Relaxed structures: Cu3Nb2O8

In Cu3Nb2O8, one O atom in 16 (site 4 of 4) was replaced by N or F. All runs used one cell of 26 atoms, in which the atoms and the lattice relaxed.

Cu3Nb2O8 (P-1), spin-polarized, not the ground state, relaxed in r2SCAN:
{"group": "P-1", "cell": {"a": 5.184, "b": 5.468, "c": 6.038, "alpha": 73.1, "beta": 82.62, "gamma": 66.16}, "sites": [["Cu", "1a", 0, 0, 0], ["Cu", "2i", 0.4616, 0.069, 0.2392], ["Nb", "2i", 0.2203, 0.5418, 0.6535], ["O", "2i", 0.1709, 0.3104, 0.4018], ["O", "2i", 0.2384, 0.2022, 0.8988], ["O", "2i", 0.2658, 0.7445, 0.833], ["O", "2i", 0.3625, 0.738, 0.3693]]}

N substituting for O (site 4 of 4) in Cu3Nb2O8 (P-1), 1 in 16, spin-polarized, not the ground state, relaxed in r2SCAN:
26
Lattice="-2.9707 4.9389 0.0571 -1.3699 -3.4445 5.7997 6.0137 1.6017 5.763" pbc="T T T"
O -0.738 1.537 0.995
Nb 0.161 2.811 2.036
O -1.364 4.232 2.181
O -1.066 -0.661 3.511
O 1.111 4.365 3.467
O -0.764 2.24 3.677
Nb -2.281 3.661 3.833
Cu 3.247 0.871 4.372
Cu -1.893 0.792 4.47
O 1.524 0.009 4.81
O 2.416 2.424 5.165
O -2.735 2.359 5.277
Cu -1.364 -3.413 5.807
Cu 0.899 1.507 5.881
O -0.745 0.658 6.405
O 4.432 0.81 6.406
O 0.152 3.059 6.778
Cu -1.594 2.229 7.205
Cu 3.591 2.248 7.258
Nb 3.91 -0.599 7.792
N 2.454 0.881 7.851
O 0.549 -1.258 8.106
O 2.771 3.703 8.123
O 3.032 -1.143 9.438
Nb 1.515 0.327 9.566
O 2.322 1.607 10.637

N substituting for O (site 4 of 4) in Cu3Nb2O8 (P-1), 1 in 16, spin-polarized, not the ground state, relaxed in PBEsol:
26
Lattice="-3.0042 4.9314 0.0117 -1.337 -3.4633 5.7732 6.0429 1.5236 5.7261" pbc="T T T"
O -0.714 1.505 0.963
Nb 0.162 2.794 2.013
O -1.364 4.193 2.124
O 1.095 4.292 3.428
O -1.066 -0.694 3.485
O -0.779 2.214 3.633
Nb -2.313 3.605 3.755
Cu 3.273 0.807 4.342
Cu -1.896 0.762 4.409
O 1.528 -0.01 4.776
O 2.42 2.34 5.138
O -2.742 2.331 5.229
Cu -1.326 -3.453 5.78
Cu 0.9 1.465 5.813
O -0.716 0.626 6.332
O 4.465 0.725 6.327
O 0.173 2.976 6.715
Cu -1.581 2.181 7.147
Cu 3.601 2.196 7.183
Nb 3.964 -0.634 7.765
N 2.493 0.805 7.808
O 2.792 3.668 8.041
O 0.587 -1.298 8.052
O 3.065 -1.211 9.399
Nb 1.55 0.232 9.456
O 2.363 1.516 10.548

F substituting for O (site 4 of 4) in Cu3Nb2O8 (P-1), 1 in 16, spin-polarized, not the ground state, relaxed in r2SCAN:
26
Lattice="-3.0398 5.0051 0.0529 -1.3859 -3.4873 5.7611 6.0503 1.5547 5.6777" pbc="T T T"
O -0.53 1.512 0.976
Nb 0.156 2.868 2.023
O -1.429 4.248 2.157
O -1.099 -0.663 3.406
O 1.119 4.343 3.449
O -0.816 2.303 3.645
Nb -2.359 3.717 3.808
Cu -1.956 0.79 4.361
Cu 3.311 0.75 4.397
O 1.43 0.03 4.795
O -2.81 2.355 5.173
O 2.39 2.419 5.267
Cu 0.746 1.558 5.766
O 4.427 0.69 6.281
O -0.836 0.69 6.353
O 0.108 3.101 6.749
Cu 3.678 2.398 6.948
Cu -1.672 2.268 7.185
Nb 4.068 -0.627 7.698
F 2.303 0.785 7.778
O 2.72 3.681 7.996
O 0.546 -1.281 8.1
O 3.041 -1.098 9.31
Nb 1.429 0.104 9.595
O 2.306 1.504 10.448
Cu 1.658 3.032 11.474

F substituting for O (site 4 of 4) in Cu3Nb2O8 (P-1), 1 in 16, spin-polarized, not the ground state, relaxed in PBEsol:
26
Lattice="-3.0465 4.9857 0.0318 -1.3686 -3.4857 5.7642 6.0437 1.5126 5.6723" pbc="T T T"
O -0.514 1.48 0.99
Nb 0.158 2.858 2.026
O -1.423 4.22 2.136
O -1.104 -0.677 3.403
O 1.104 4.291 3.444
O -0.833 2.281 3.63
Nb -2.366 3.682 3.776
Cu -1.954 0.775 4.344
Cu 3.308 0.733 4.373
O 1.444 0.026 4.771
O -2.807 2.338 5.16
O 2.391 2.382 5.287
Cu 0.746 1.526 5.757
O -0.832 0.656 6.331
O 4.413 0.66 6.262
O 0.102 3.053 6.744
Cu 3.678 2.388 6.896
Cu -1.664 2.231 7.176
Nb 4.071 -0.639 7.7
F 2.316 0.732 7.786
O 2.725 3.651 7.956
O 0.567 -1.301 8.103
O 3.047 -1.147 9.315
Nb 1.439 0.047 9.583
O 2.315 1.459 10.425
Cu 1.661 2.967 11.448
